Relaxed structures from a DFT study of P on Hf's site in HfSiO4 (I41/amd)

They can include metastable forms and reference structures, such as a clean host or a free molecule. Learned potentials proposed many of the starting structures, and made any amorphous part.

A periodic cell (Hf41O168PSi42, atomic moments summing to 0.8 μB), relaxed in r2SCAN:
252
Lattice="-13.1625 0 5.9708 -6.5812 -13.1625 0 3.2906 3.2906 14.927" pbc="T T T"
O -4.572 -8.105 0.341
Si -3.304 -4.94 0.743
O -6.61 -10.397 1.114
O -6.578 -12.808 1.209
O -9.886 -12.73 1.834
O -3.272 -6.14 1.834
O -3.309 -3.718 1.815
Si -6.588 -11.533 2.236
Si -6.601 -5.03 2.223
Hf -3.283 -1.65 2.242
O -5.373 -1.668 2.64
O -1.221 -1.673 2.663
O -7.89 -8.196 2.794
O -5.275 -8.2 2.849
O -11.942 -11.518 3.323
O -7.799 -11.544 3.34
O -7.811 -5.016 3.288
O -5.372 -5.048 3.266
Hf -9.862 -11.524 3.746
Si -6.592 -8.242 3.735
Hf -3.279 -4.958 3.721
Hf -9.885 -4.94 3.739
Si -6.581 -1.671 3.734
O -9.868 -2.868 4.141
O -3.302 -2.874 4.139
O -3.297 -0.44 4.143
O -9.928 -9.45 4.185
O -9.944 -7.005 4.188
O -3.233 -6.998 4.177
O -6.612 -9.456 4.844
O -13.17 -9.447 4.816
O -13.175 -7.009 4.816
O -6.579 -2.9 4.792
O -6.581 -0.45 4.807
O 0.002 -0.445 4.818
O -6.612 -7.03 4.859
Hf -13.164 -11.522 5.228
Hf -6.582 -11.516 5.225
Hf -6.584 -4.98 5.229
Hf -13.165 -4.939 5.237
Si -9.869 -1.651 5.225
Si -3.294 -1.659 5.219
Si -9.91 -8.229 5.262
O -17.653 -11.545 5.63
O -15.232 -11.516 5.643
O -11.094 -11.53 5.647
O -8.662 -11.523 5.647
O -11.094 -4.924 5.647
O -8.66 -4.937 5.631
O -4.509 -4.943 5.621
O -2.063 -4.927 5.642
O -15.28 -8.235 6.289
O -11.122 -8.23 6.34
O -8.685 -8.229 6.328
O -4.505 -8.23 6.312
O -11.083 -1.658 6.306
O -8.651 -1.653 6.301
O -4.508 -1.655 6.301
O -2.077 -1.654 6.301
Si -16.452 -11.517 6.723
Si -9.878 -11.518 6.723
Hf -13.212 -8.233 6.735
Hf -6.592 -8.239 6.716
Si -9.872 -4.933 6.72
Si -3.291 -4.938 6.702
Hf -13.161 -1.656 6.716
Hf -6.584 -1.654 6.713
O -13.171 -10.31 7.132
O -6.583 -10.306 7.147
O -13.174 -6.155 7.134
O -6.584 -6.154 7.138
O -13.168 -3.733 7.13
O -6.581 -3.724 7.126
O -6.583 0.419 7.131
O 0.002 0.42 7.139
O -16.469 -10.305 7.803
O -9.878 -10.305 7.809
O -9.874 -6.148 7.802
O -3.289 -6.147 7.794
O -9.863 -3.72 7.803
O -3.292 -3.724 7.787
O -9.869 0.424 7.799
O -3.292 0.427 7.801
Si -13.169 -11.525 8.211
Hf -16.546 -8.226 8.212
Hf -9.889 -8.223 8.221
Hf -3.294 -8.23 8.212
Si -13.162 -4.942 8.216
Si -6.582 -4.935 8.208
Hf -9.874 -1.642 8.213
Hf -3.289 -1.642 8.194
Si 0 1.638 8.216
O -14.399 -8.23 8.617
O -11.962 -8.225 8.642
O -7.806 -8.224 8.636
O -5.365 -8.222 8.634
O -11.94 -1.675 8.633
O -7.795 -1.646 8.621
O -5.36 -1.645 8.621
O -1.214 -1.645 8.619
O -18.536 -11.528 9.307
O -14.38 -11.527 9.296
O -11.951 -11.519 9.291
O -14.374 -4.93 9.298
O -11.944 -4.942 9.297
O -7.793 -4.932 9.294
O -5.362 -4.933 9.284
O -1.217 1.639 9.297
O 1.216 1.639 9.299
Hf -16.466 -11.508 9.706
Hf -9.876 -11.507 9.698
Si -13.192 -8.225 9.704
Si -6.585 -8.223 9.708
Hf -9.871 -4.933 9.702
Hf -3.277 -4.934 9.664
Si -13.16 -1.659 9.706
Si -6.579 -1.64 9.697
Si 0.002 -1.643 9.698
O -16.412 -9.463 10.15
O -9.875 -9.436 10.128
O -9.87 -7.001 10.124
O -3.287 -6.999 10.127
O -9.862 -2.865 10.126
O -3.283 -2.859 10.097
O -9.873 -0.43 10.119
O -3.288 -0.42 10.114
O -13.176 -9.439 10.792
O -6.584 -9.441 10.788
O -13.176 -7.01 10.792
O -6.581 -7.004 10.792
O -13.156 -2.871 10.792
O -6.577 -2.855 10.778
O -6.574 -0.428 10.785
O -0.004 -0.431 10.784
Hf -13.173 -11.506 11.192
Si -16.445 -8.23 11.203
Si -9.867 -8.215 11.204
Si -3.288 -8.225 11.208
Hf -13.155 -4.938 11.204
Hf -6.577 -4.932 11.175
Si -9.871 -1.644 11.197
Si -3.288 -1.645 11.17
Hf 0.001 1.649 11.196
O -17.669 -11.523 11.62
O -15.229 -11.53 11.626
O -11.068 -4.932 11.624
O -8.629 -4.937 11.618
O -4.499 -4.899 11.576
O -2.059 -4.906 11.591
O 2.072 1.649 11.614
O -4.512 1.664 11.611
O -2.076 1.663 11.61
O -15.236 -8.229 12.301
O -11.082 -8.212 12.286
O -8.649 -8.213 12.283
O -4.516 -8.234 12.268
O -11.079 -1.654 12.286
O -2.086 -1.651 12.274
O -8.651 -1.639 12.277
O -4.494 -1.642 12.27
Si -3.282 -5.025 12.618
Hf -13.166 -8.222 12.694
Hf -6.562 -8.232 12.702
Si -9.845 -4.928 12.695
Hf 0.017 -1.65 12.677
Hf -13.159 -1.645 12.682
Hf -6.594 -1.627 12.676
Si -9.871 1.643 12.695
Si -3.293 1.697 12.678
O -13.156 -10.297 13.11
O -6.591 -10.308 13.102
O -13.141 -6.15 13.108
O -6.481 -6.137 13.128
O -13.141 -3.718 13.109
O -6.541 -3.696 13.088
O -6.565 0.43 13.107
O -0.019 0.422 13.104
O -3.329 -6.176 13.713
O -16.452 -10.306 13.779
O -9.871 -10.279 13.78
O -9.826 -6.136 13.787
O -3.319 -3.77 13.784
O -9.818 -3.718 13.784
O -9.867 0.428 13.778
O -3.293 0.472 13.763
Hf -3.289 -1.515 14.109
Hf -9.865 -8.209 14.186
Si -13.131 -4.933 14.187
Si -6.49 -4.898 14.163
Hf -9.867 -1.638 14.187
Si -6.576 1.649 14.186
Si -0.008 1.64 14.183
Hf -3.289 -8.203 14.256
O -5.385 -8.261 14.588
O -14.374 -8.22 14.604
O -11.938 -8.219 14.604
O -7.801 -8.207 14.609
O -5.348 -1.653 14.589
O -1.248 -1.668 14.597
O -11.937 -1.645 14.599
O -7.782 -1.646 14.59
O -5.139 -4.738 15.185
O -14.354 -4.935 15.259
O -11.908 -4.933 15.262
O -7.637 -4.935 15.297
P -3.506 -4.483 15.267
O -7.791 1.643 15.266
O -5.354 1.639 15.261
O -1.233 1.641 15.257
O 1.204 1.637 15.266
Si -13.157 -8.223 15.682
Si -6.579 -8.218 15.686
Hf -9.826 -4.934 15.681
Si -6.571 -1.649 15.676
Hf -9.871 1.65 15.681
Hf -3.291 1.665 15.702
O -3.386 -2.993 15.982
O -16.448 -9.438 16.09
O -9.873 -9.444 16.097
O -9.858 -7.006 16.093
O -9.85 -2.864 16.09
O -3.293 -0.534 16.058
O -9.865 -0.43 16.091
O -13.158 -2.859 16.747
O -13.155 -9.446 16.754
O -13.15 -7.005 16.759
O -6.54 -6.992 16.759
O -6.568 -2.866 16.759
O -6.576 -0.431 16.751
Si -9.869 -8.223 17.176
Hf -13.135 -4.937 17.169
Si -9.864 -1.646 17.169
Hf -6.586 1.647 17.172
Hf -6.55 -4.935 17.264
O -11.077 -4.937 17.576
O -8.657 -4.937 17.581
O -8.658 1.648 17.584
O -4.5 1.62 17.569
O -15.226 -8.22 18.242
O -11.088 -8.224 18.25
O -11.087 -1.649 18.241
O -8.654 -1.646 18.252
Hf -13.173 -8.222 18.672
Si -9.872 -4.938 18.669
Si -9.874 1.654 18.67
O -13.207 -6.138 19.077
O -13.172 -3.713 19.051
O -6.572 2.852 19.067
O -9.879 0.421 19.733
O -9.873 2.858 19.756
Si -13.226 -4.913 20.161
O -11.967 -1.643 20.551

A periodic cell (Hf15O64PSi16, charge -3), relaxed in r2SCAN:
96
Lattice="6.5812 -6.5812 5.9708 6.5812 6.5812 5.9708 -6.5812 -6.5812 5.9708" pbc="T T T"
O -1.272 -1.465 2.644
O 1.29 -1.482 2.642
Si 0.011 -1.924 3.646
Hf 3.276 1.669 3.741
O 3.308 -2.843 4.192
O 3.324 -0.403 4.162
O 0.022 -0.554 4.769
O 0.059 -2.888 5.041
Si 3.295 -1.605 5.239
Hf -0.005 -4.99 5.322
O -4.49 -4.942 5.631
O 4.482 -4.94 5.637
O 4.457 1.668 5.625
O -2.072 -4.939 5.694
O 2.064 -4.94 5.693
O 2.05 1.639 5.662
O 2.107 -1.629 6.345
O 4.478 -1.51 6.37
Si -3.306 -4.926 6.738
Si 3.297 -4.915 6.738
Hf -0.001 -1.659 6.715
Si 3.278 1.656 6.734
Hf 6.573 4.964 6.685
P 6.224 -1.201 6.853
O 6.302 0.327 7.016
O 6.582 2.817 7.024
O 6.594 -6.221 7.134
O 6.537 -3.844 7.112
O -0.001 -6.18 7.187
O -0.001 -3.746 7.218
O -3.291 -6.147 7.8
O 3.268 -6.127 7.811
O -3.299 -3.726 7.823
O 3.317 -3.692 7.806
O 3.278 0.45 7.822
O 3.311 2.878 7.802
Hf -3.298 -8.202 8.211
Hf 3.305 -8.201 8.217
Si 6.569 -4.997 8.205
Hf 3.268 -1.621 8.238
Si -0.004 -4.964 8.27
O -1.222 -8.244 8.586
O 1.224 -8.249 8.59
O -1.234 -1.636 8.624
O 5.372 -1.548 8.639
Si 6.574 2.556 8.639
O 1.217 -1.636 8.656
O 7.915 -1.619 8.844
O 5.352 -5.006 9.304
O 7.784 -4.975 9.305
O -1.241 -4.932 9.31
O 1.235 -4.923 9.308
O 5.349 1.697 9.374
O 7.797 1.677 9.357
Si 0.002 -8.263 9.685
Hf 3.284 -4.952 9.728
Si 6.603 -1.654 9.727
Si -0.031 -1.644 9.707
Hf 9.859 1.634 9.723
Hf 3.299 1.666 9.726
O 3.319 -9.426 10.122
O 3.266 -6.999 10.122
O 3.313 -2.86 10.12
O 9.903 -2.876 10.144
O 3.297 -0.425 10.127
O 9.91 -0.402 10.154
O -0.028 -9.574 10.572
O -0.029 -6.955 10.6
O -0.024 -2.875 10.763
O 6.51 -2.907 10.775
O -0.016 -0.429 10.789
O 6.538 -0.464 10.851
Si 3.315 -8.209 11.219
Hf 6.566 -5.063 11.165
Hf -0.034 -5.003 11.246
Si 3.292 -1.646 11.196
Si 9.869 -1.642 11.186
Hf -0.006 -11.436 11.254
O 2.06 -4.949 11.626
O 4.486 -4.947 11.631
O 4.576 -8.215 12.248
O 2.065 -1.655 12.246
O 2.184 -8.19 12.334
O 4.492 -1.644 12.28
O 8.645 -1.649 12.255
O 11.076 -1.645 12.275
Si 3.262 -4.931 12.712
Hf 6.572 -1.696 12.7
O 6.584 -6.164 13.08
O 6.57 -3.747 13.105
O 3.287 -6.125 13.8
O 3.247 -3.698 13.774
Hf 3.22 -8.213 14.13
Si 6.576 -4.96 14.188
O 5.337 -4.994 15.229
O 7.819 -4.99 15.227

A periodic cell (Hf41O168PSi42, charge -2, atomic moments summing to 0.6 μB), relaxed in r2SCAN:
252
Lattice="-13.1625 0 5.9708 -6.5812 -13.1625 0 3.2906 3.2906 14.927" pbc="T T T"
O -4.533 -8.374 0.428
Si -3.294 -4.944 0.753
O -6.423 -10.289 1.058
O -6.578 -12.709 1.162
O -9.851 -12.739 1.811
O -3.306 -6.163 1.834
O -3.289 -3.723 1.831
Si -6.542 -11.475 2.215
Si -6.574 -4.909 2.227
Hf -3.292 -1.642 2.236
O -1.214 -1.638 2.645
O -5.351 -1.611 2.664
O -7.907 -8.249 2.9
O -5.168 -8.238 2.994
O -11.948 -11.527 3.32
O -7.776 -11.439 3.276
O -7.793 -4.936 3.326
O -5.366 -4.924 3.339
Hf -9.868 -11.498 3.715
Hf -9.871 -4.954 3.728
Hf -3.299 -4.936 3.738
Si -6.578 -1.633 3.729
Si -6.571 -8.217 3.764
O -9.873 -2.87 4.142
O -3.284 -2.856 4.145
O -3.274 -0.421 4.141
O -9.942 -9.47 4.184
O -9.933 -6.986 4.185
O -3.171 -6.988 4.195
O -13.165 -9.442 4.814
O -13.165 -7.015 4.817
O -6.578 -2.85 4.808
O -6.582 -0.423 4.818
O -0.004 -0.41 4.797
O -6.58 -9.437 4.878
O -6.588 -6.999 4.87
Hf -13.154 -11.514 5.222
Hf -6.575 -11.487 5.223
Si -9.894 -8.228 5.222
Hf -13.167 -4.939 5.221
Hf -6.589 -4.943 5.217
Si -9.87 -1.656 5.221
Si -3.284 -1.637 5.221
O -17.646 -11.542 5.613
O -15.223 -11.515 5.641
O -11.088 -11.533 5.642
O -8.647 -11.521 5.624
O -11.101 -4.922 5.648
O -8.662 -4.929 5.643
O -4.504 -4.936 5.642
O -2.067 -4.91 5.65
O -15.273 -8.228 6.303
O -11.103 -8.227 6.322
O -8.675 -8.228 6.308
O -4.487 -8.227 6.303
O -11.086 -1.65 6.302
O -8.656 -1.65 6.303
O -4.503 -1.639 6.299
O -2.068 -1.642 6.303
Si -16.444 -11.522 6.715
Si -9.863 -11.521 6.706
Hf -13.178 -8.224 6.713
Hf -6.584 -8.221 6.71
Si -9.879 -4.933 6.717
Si -3.289 -4.932 6.722
Hf -13.163 -1.631 6.713
Hf -6.579 -1.645 6.707
O -13.158 -10.299 7.131
O -6.58 -10.306 7.146
O -13.168 -6.15 7.133
O -6.592 -6.148 7.143
O -13.167 -3.71 7.13
O -6.59 -3.712 7.126
O -6.577 0.429 7.132
O 0.006 0.427 7.128
O -16.432 -10.319 7.816
O -9.862 -10.307 7.79
O -3.289 -6.153 7.795
O -9.878 -6.148 7.799
O -9.875 -3.718 7.8
O -3.297 -3.712 7.795
O -9.869 0.421 7.791
O -3.278 0.428 7.787
Si -13.154 -11.517 8.208
Hf -9.874 -8.229 8.198
Hf -3.284 -8.233 8.208
Si -13.168 -4.928 8.206
Si -6.592 -4.927 8.208
Hf -9.871 -1.647 8.207
Hf -3.288 -1.644 8.216
Si 0.004 1.636 8.213
Hf -16.444 -8.233 8.28
O -14.354 -8.228 8.614
O -11.935 -8.229 8.63
O -7.801 -8.225 8.617
O -5.364 -8.233 8.616
O -11.944 -1.634 8.619
O -7.799 -1.645 8.616
O -5.368 -1.643 8.615
O -1.211 -1.65 8.623
O -18.508 -11.48 9.286
O -14.365 -11.525 9.291
O -11.936 -11.514 9.285
O -14.379 -4.926 9.291
O -11.95 -4.932 9.283
O -7.808 -4.928 9.29
O -5.371 -4.928 9.272
O -1.213 1.63 9.29
O 1.221 1.637 9.29
Hf -16.433 -11.516 9.705
Si -13.151 -8.229 9.706
Si -6.582 -8.234 9.693
Hf -9.875 -4.938 9.707
Hf -3.297 -4.935 9.704
Si 0.005 -1.651 9.706
Si -13.162 -1.631 9.697
Si -6.584 -1.644 9.697
Hf -3.284 1.64 9.7
O -9.863 -9.448 10.111
O -9.869 -7.013 10.114
O -3.291 -7.033 10.11
O -9.876 -2.859 10.113
O -3.291 -2.847 10.106
O -9.866 -0.43 10.11
O -3.294 -0.425 10.094
O -16.324 -9.465 10.166
O -6.602 -9.456 10.764
O -13.157 -9.446 10.785
O -13.159 -7.01 10.782
O -6.578 -7.018 10.771
O -6.59 -2.86 10.772
O -13.16 -2.849 10.776
O -6.592 -0.423 10.768
O 0.018 -0.428 10.774
Si -3.287 -8.264 11.173
Si -16.417 -8.226 11.213
Si -9.865 -8.232 11.19
Hf -13.166 -4.931 11.186
Hf -6.575 -4.934 11.198
Si -9.868 -1.643 11.194
Si -3.291 -1.633 11.197
Hf -6.572 1.636 11.199
Hf 0.003 1.638 11.197
O -4.519 -4.931 11.546
O -2.08 -4.939 11.534
O -17.66 -11.523 11.603
O -15.224 -11.549 11.614
O -11.098 -4.937 11.592
O -8.671 -4.938 11.609
O -4.501 1.635 11.606
O -2.072 1.633 11.606
O 2.081 1.643 11.602
O -4.525 -8.345 12.221
O -4.534 -1.592 12.233
O -2.048 -1.576 12.232
O -15.217 -8.226 12.313
O -11.084 -8.238 12.265
O -8.65 -8.229 12.269
O -11.092 -1.633 12.264
O -8.656 -1.649 12.274
Si -3.299 -4.947 12.649
Hf -13.15 -8.229 12.695
Hf -6.572 -8.223 12.677
Si -9.891 -4.941 12.686
Hf -6.566 -1.657 12.688
Hf -13.159 -1.64 12.684
Hf -0.021 -1.648 12.699
Si -9.865 1.63 12.684
Si -3.286 1.623 12.694
O -13.157 -10.305 13.101
O -6.584 -10.303 13.097
O -13.156 -6.151 13.092
O -6.591 -6.154 13.077
O -13.152 -3.716 13.091
O -6.588 -3.73 13.086
O -6.585 0.428 13.096
O 0.017 0.431 13.097
O -3.276 -6.347 13.424
O -3.265 -3.613 13.514
O -9.917 -6.167 13.748
O -9.924 -3.714 13.749
O -16.447 -10.312 13.753
O -9.867 -10.299 13.75
O -9.875 0.418 13.768
O -3.288 0.422 13.782
Hf -3.278 -8.231 14.109
Hf -9.862 -8.229 14.176
Si -13.161 -4.934 14.17
Si -6.622 -4.945 14.189
Hf -9.871 -1.66 14.181
Hf -3.292 -1.729 14.21
Si -6.579 1.639 14.178
Si 0.005 1.645 14.178
O -14.368 -8.232 14.602
O -11.939 -8.229 14.586
O -7.787 -8.227 14.586
O -5.349 -8.215 14.584
O -7.809 -1.654 14.599
O -11.948 -1.649 14.588
O -5.385 -1.637 14.578
O -1.195 -1.615 14.578
O -14.385 -4.935 15.233
O -7.917 -4.932 15.17
O -5.503 -4.972 15.324
O -11.962 -4.939 15.264
O -7.798 1.638 15.254
O -5.367 1.648 15.258
O -1.206 1.65 15.261
O 1.223 1.642 15.256
Si -13.149 -8.234 15.674
Si -6.567 -8.224 15.664
P -2.994 -5.214 15.668
Hf -9.883 -4.938 15.686
Si -6.583 -1.651 15.671
Hf -9.867 1.632 15.665
Hf -3.288 1.644 15.66
O -16.45 -9.463 16.044
O -3.245 -2.743 16.023
O -9.865 -9.437 16.078
O -9.881 -7.014 16.084
O -9.893 -2.86 16.084
O -9.878 -0.433 16.09
O -3.297 -0.331 16.159
O -13.132 -9.455 16.744
O -6.579 -0.425 16.744
O -13.157 -7.018 16.753
O -6.609 -7.032 16.765
O -13.159 -2.866 16.759
O -6.604 -2.847 16.769
Hf -6.501 -4.936 17.138
Si -9.87 -8.228 17.163
Hf -13.188 -4.941 17.16
Si -9.883 -1.65 17.169
Hf -6.57 1.635 17.163
O -11.112 -4.935 17.605
O -8.662 -4.936 17.564
O -8.65 1.638 17.574
O -4.51 1.676 17.588
O -15.212 -8.353 18.191
O -11.085 -8.228 18.246
O -8.667 -1.641 18.248
O -11.099 -1.656 18.251
Hf -13.16 -8.246 18.652
Si -9.866 -4.936 18.651
Si -9.867 1.633 18.653
O -13.207 -6.172 19.075
O -13.244 -3.737 19.11
O -6.572 2.85 19.07
O -9.874 0.419 19.734
O -9.866 2.837 19.744
Si -13.208 -4.971 20.168
O -11.94 -1.661 20.579

A periodic cell (Hf15O64PSi16, atomic moments summing to 0.8 μB), relaxed in r2SCAN:
96
Lattice="6.5812 -6.5812 5.9708 6.5812 6.5812 5.9708 -6.5812 -6.5812 5.9708" pbc="T T T"
O -1.213 -1.66 2.681
O 1.213 -1.66 2.681
Hf 3.286 1.653 3.735
Si 0 -1.657 3.763
O 3.346 -2.86 4.145
O 3.336 -0.427 4.135
O 0 -2.869 4.841
O 0 -0.445 4.846
Hf 0.001 -4.962 5.218
Si 3.391 -1.638 5.216
O -4.5 -4.935 5.639
O -2.073 -4.928 5.635
O 2.074 -4.928 5.637
O 4.502 -4.935 5.641
O 2.078 1.639 5.641
O 4.509 1.639 5.641
P 6.58 -1.554 6.141
O 4.73 -1.603 6.214
O 2.206 -1.647 6.323
Si -3.289 -4.928 6.72
Si 3.29 -4.928 6.721
Hf 0 -1.647 6.734
Si 3.294 1.638 6.723
Hf 6.58 4.929 6.747
O 6.583 0.4 7.023
O 0 -6.158 7.133
O 6.582 -3.765 7.058
O 0 -3.72 7.145
O 6.583 2.827 7.139
O 6.583 -6.177 7.156
O -3.291 -6.151 7.793
O 3.291 -6.152 7.793
O -3.302 -3.717 7.804
O 3.302 -3.717 7.804
O 3.297 0.428 7.806
O 3.298 2.86 7.797
Hf -3.314 -8.228 8.204
Hf 3.314 -8.228 8.202
Si 0 -4.942 8.213
Si 6.582 -4.908 8.198
Si 6.582 1.56 8.184
Hf 3.353 -1.644 8.256
O -1.23 -8.227 8.588
O 1.23 -8.227 8.588
O -1.213 -1.642 8.613
O 1.213 -1.642 8.614
O 5.258 -1.646 8.797
O 7.904 -1.646 8.798
O -1.207 -4.964 9.303
O 1.208 -4.964 9.303
O 5.37 -4.933 9.295
O 7.794 -4.932 9.294
O 5.37 1.598 9.276
O 7.794 1.598 9.275
Si 0 -8.234 9.585
Hf 3.296 -4.928 9.703
Si 6.581 -1.655 9.678
Si 0 -1.632 9.696
Hf 3.288 1.638 9.705
Hf 9.875 1.638 9.708
O 3.236 -9.44 10.116
O 3.247 -7.008 10.106
O 3.217 -2.873 10.145
O 9.945 -2.874 10.144
O 3.217 -0.419 10.146
O 9.947 -0.419 10.145
O 0 -9.333 10.825
O 0 -7.073 10.787
O 6.58 -2.865 10.804
O 0 -2.845 10.79
O 0 -0.431 10.797
O 6.581 -0.443 10.806
Si 3.191 -8.219 11.187
Hf 0 -4.868 11.211
Hf 6.582 -4.926 11.197
Si 3.26 -1.647 11.204
Si 9.903 -1.647 11.203
Hf 0 -11.549 11.251
O 2.073 -4.942 11.611
O 4.503 -4.942 11.611
O 1.853 -8.185 12.186
O 4.377 -8.226 12.295
O 2.059 -1.652 12.305
O 11.104 -1.651 12.304
O 4.486 -1.647 12.267
O 8.676 -1.647 12.266
Hf 6.582 -1.65 12.615
Si 3.288 -4.943 12.693
O 6.581 -6.151 13.122
O 6.581 -3.716 13.107
O 3.286 -6.152 13.777
O 3.284 -3.721 13.768
Hf 3.227 -8.225 14.228
Si 6.581 -4.927 14.193
O 5.373 -4.894 15.281
O 7.79 -4.895 15.281

A periodic cell (Hf15O64PSi16, atomic moments summing to 0.8 μB), relaxed in r2SCAN:
96
Lattice="6.5812 -6.5812 5.9708 6.5812 6.5812 5.9708 -6.5812 -6.5812 5.9708" pbc="T T T"
O -1.226 -1.6 2.662
O 1.209 -1.599 2.662
Si -0.007 -1.618 3.739
Hf 3.293 1.661 3.723
O 3.295 -2.886 4.12
O 3.358 -0.443 4.16
O 0.009 -2.836 4.817
O 0.009 -0.398 4.807
Hf -0.023 -4.94 5.221
Si 3.342 -1.685 5.195
O -4.564 -4.914 5.641
O -2.117 -4.946 5.63
O 2.063 -4.943 5.631
O 4.505 -4.921 5.629
O 2.045 1.622 5.621
O 4.471 1.653 5.624
O 4.699 -1.847 6.216
P 6.326 -2.11 6.292
O 2.199 -1.647 6.33
Si -3.33 -4.944 6.713
Si 3.278 -4.94 6.71
Hf -0.033 -1.648 6.71
Si 3.263 1.624 6.706
Hf 6.553 4.926 6.735
O 6.461 -3.583 7.025
O -0.023 -6.163 7.131
O 6.558 -6.046 7.092
O -0.014 -3.728 7.115
O 6.532 0.522 7.08
O 6.567 2.939 7.185
O -3.334 -6.166 7.789
O 3.279 -6.159 7.787
O -3.298 -3.74 7.799
O 3.282 -3.723 7.792
O 3.294 0.406 7.787
O 3.26 2.845 7.784
Hf -3.315 -8.235 8.189
Hf 3.285 -8.233 8.2
Si -0.023 -4.94 8.207
Si 6.54 -4.845 8.185
Si 6.555 1.656 8.2
Hf 3.281 -1.66 8.284
O -1.237 -8.263 8.585
O 1.211 -8.258 8.601
O -1.249 -1.674 8.59
O 1.18 -1.674 8.611
O 5.244 -1.671 8.744
O 7.874 -1.666 8.806
O 7.771 -4.833 9.23
O 1.2 -4.95 9.272
O -1.245 -4.944 9.272
O 5.331 -4.869 9.251
O 5.347 1.673 9.304
O 7.769 1.651 9.298
Si -0.016 -8.147 9.621
Hf 3.243 -4.949 9.7
Si -0.049 -1.716 9.678
Si 6.547 -1.629 9.675
Hf 3.293 1.647 9.691
Hf 9.827 1.612 9.682
O 3.275 -9.452 10.086
O 3.234 -7.024 10.111
O 3.199 -2.872 10.137
O 9.913 -2.88 10.132
O 3.198 -0.421 10.136
O 9.916 -0.417 10.134
O -0.06 -7 10.724
O -0.052 -9.401 10.788
O -0.035 -2.889 10.795
O 6.531 -2.844 10.798
O -0.035 -0.477 10.757
O 6.531 -0.417 10.79
Hf -0.024 -11.659 11.111
Si 3.232 -8.251 11.194
Hf 6.559 -4.901 11.181
Si 9.868 -1.65 11.186
Si 3.237 -1.647 11.202
Hf -0.026 -4.982 11.26
O 4.492 -4.955 11.596
O 2.062 -4.936 11.594
O 4.481 -8.218 12.241
O 2.019 -8.348 12.275
O 2.029 -1.633 12.287
O 4.462 -1.647 12.266
O 8.643 -1.65 12.256
O 11.074 -1.638 12.289
Hf 6.559 -1.645 12.627
Si 3.27 -4.951 12.675
O 6.572 -6.163 13.094
O 6.563 -3.724 13.083
O 3.267 -3.727 13.748
O 3.266 -6.159 13.761
Hf 3.182 -8.245 14.161
Si 6.563 -4.94 14.152
O 5.354 -4.936 15.246
O 7.769 -4.934 15.251

A periodic cell (Hf15O64PSi16, charge +1), relaxed in HSE06:
96
Lattice="6.5812 -6.5812 5.9708 6.5812 6.5812 5.9708 -6.5812 -6.5812 5.9708" pbc="T T T"
O -1.21 -1.61 2.699
O 1.221 -1.609 2.7
Hf 3.31 1.647 3.74
Si 0.005 -1.616 3.771
O 3.43 -2.868 4.146
O 3.448 -0.443 4.172
O 0.003 -0.402 4.836
O 0.003 -2.813 4.872
Hf 0.006 -4.934 5.239
Si 3.53 -1.668 5.224
O -4.533 -4.907 5.646
O -2.095 -4.927 5.646
O 2.105 -4.927 5.648
O 4.544 -4.907 5.648
O 2.081 1.616 5.629
O 4.504 1.639 5.65
P 6.589 -2.073 6.015
O 4.973 -1.797 6.192
O 2.376 -1.646 6.346
Si -3.31 -4.928 6.726
Si 3.32 -4.928 6.727
Hf -0.002 -1.647 6.731
Si 3.293 1.624 6.724
Hf 6.585 4.924 6.776
O 6.589 -3.427 6.98
O 0.005 -6.149 7.126
O 6.587 -5.965 7.108
O 6.587 0.486 7.092
O 0.003 -3.722 7.162
O 6.586 2.908 7.177
O -3.315 -6.148 7.804
O 3.325 -6.149 7.803
O -3.302 -3.72 7.812
O 3.312 -3.72 7.813
O 3.335 0.417 7.81
O 3.288 2.85 7.794
Hf -3.299 -8.228 8.206
Hf 3.311 -8.228 8.201
Si 0.005 -4.955 8.226
Si 6.587 -4.722 8.156
Si 6.586 1.631 8.209
Hf 3.334 -1.653 8.315
O -1.219 -8.221 8.545
O 1.232 -8.22 8.544
O -1.198 -1.676 8.596
O 1.202 -1.676 8.594
O 5.257 -1.643 8.814
O 7.909 -1.643 8.813
O 5.377 -4.784 9.231
O 7.796 -4.784 9.231
O -1.201 -5.006 9.31
O 1.211 -5.006 9.31
O 5.379 1.673 9.311
O 7.794 1.673 9.311
Si 0.006 -8.22 9.531
Hf 3.281 -4.934 9.707
Si 0.003 -1.735 9.689
Si 6.584 -1.613 9.682
Hf 3.311 1.637 9.702
Hf 9.861 1.637 9.706
O 3.165 -9.449 10.117
O 3.147 -7.025 10.143
O 3.187 -2.87 10.164
O 9.982 -2.871 10.163
O 3.188 -0.422 10.163
O 9.981 -0.421 10.161
O 0.009 -9.519 10.618
O 0.009 -7.239 10.838
O 0.004 -2.909 10.801
O 6.585 -2.826 10.805
O 0.004 -0.516 10.781
O 6.585 -0.405 10.796
Hf 0.004 -11.696 11.106
Si 3.067 -8.25 11.195
Hf 6.587 -4.886 11.172
Si 3.247 -1.646 11.221
Si 9.924 -1.646 11.22
Hf 0.004 -4.97 11.279
O 4.509 -4.964 11.599
O 2.087 -4.942 11.619
O 1.627 -8.378 12.167
O 4.222 -8.228 12.318
O 2.053 -1.633 12.32
O 4.478 -1.643 12.265
O 8.694 -1.643 12.263
O 11.12 -1.634 12.317
Hf 6.588 -1.633 12.598
Si 3.298 -4.956 12.694
O 6.585 -6.174 13.085
O 6.587 -3.731 13.095
O 3.256 -6.165 13.779
O 3.303 -3.732 13.766
Si 6.586 -4.962 14.148
Hf 3.25 -8.234 14.288
O 5.377 -4.988 15.234
O 7.795 -4.989 15.235
